Relaxed structures: Li2CeN2

In Li2CeN2, every Li atom was replaced by Na or Ag. Each began in the structure of Li2CeN2, and the atoms and the lattice relaxed within its symmetry.

Li2CeN2 (P-3m1), relaxed in r2SCAN (VASP):
{"group": "P-3m1", "cell": {"a": 3.57, "c": 5.431}, "sites": [["Ce", "1a", 0, 0, 0], ["Li", "2d", "1/3", "2/3", 0.3955], ["N", "2d", "1/3", "2/3", 0.7719]]}

Li2CeN2 (P-3m1), relaxed in r2SCAN+D4 (VASP):
{"group": "P-3m1", "cell": {"a": 3.562, "c": 5.409}, "sites": [["Ce", "1a", 0, 0, 0], ["Li", "2d", "1/3", "2/3", 0.3937], ["N", "2d", "1/3", "2/3", 0.7714]]}

Li2CeN2 (P-3m1), relaxed in TM (VASP):
{"group": "P-3m1", "cell": {"a": 3.564, "c": 5.409}, "sites": [["Ce", "1a", 0, 0, 0], ["Li", "2d", "1/3", "2/3", 0.3974], ["N", "2d", "1/3", "2/3", 0.7721]]}

Na2CeN2 (P-3m1), relaxed in PBEsol (VASP):
{"group": "P-3m1", "cell": {"a": 3.689, "c": 6.476}, "sites": [["Ce", "1a", 0, 0, 0], ["N", "2d", "1/3", "2/3", 0.8207], ["Na", "2d", "1/3", "2/3", 0.3601]]}

Ag2CeN2 (P-3m1), relaxed in PBEsol (VASP):
{"group": "P-3m1", "cell": {"a": 3.598, "c": 6.508}, "sites": [["Ag", "2d", "1/3", "2/3", 0.3607], ["Ce", "1a", 0, 0, 0], ["N", "2d", "1/3", "2/3", 0.8211]]}

Ag2CeN2 (P-3m1), relaxed in r2SCAN+D4 (VASP):
{"group": "P-3m1", "cell": {"a": 3.623, "c": 6.569}, "sites": [["Ag", "2d", "1/3", "2/3", 0.3625], ["Ce", "1a", 0, 0, 0], ["N", "2d", "1/3", "2/3", 0.823]]}

Ag2CeN2 (P-3m1), relaxed in TM (VASP):
{"group": "P-3m1", "cell": {"a": 3.632, "c": 6.492}, "sites": [["Ag", "2d", "1/3", "2/3", 0.3621], ["Ce", "1a", 0, 0, 0], ["N", "2d", "1/3", "2/3", 0.8221]]}
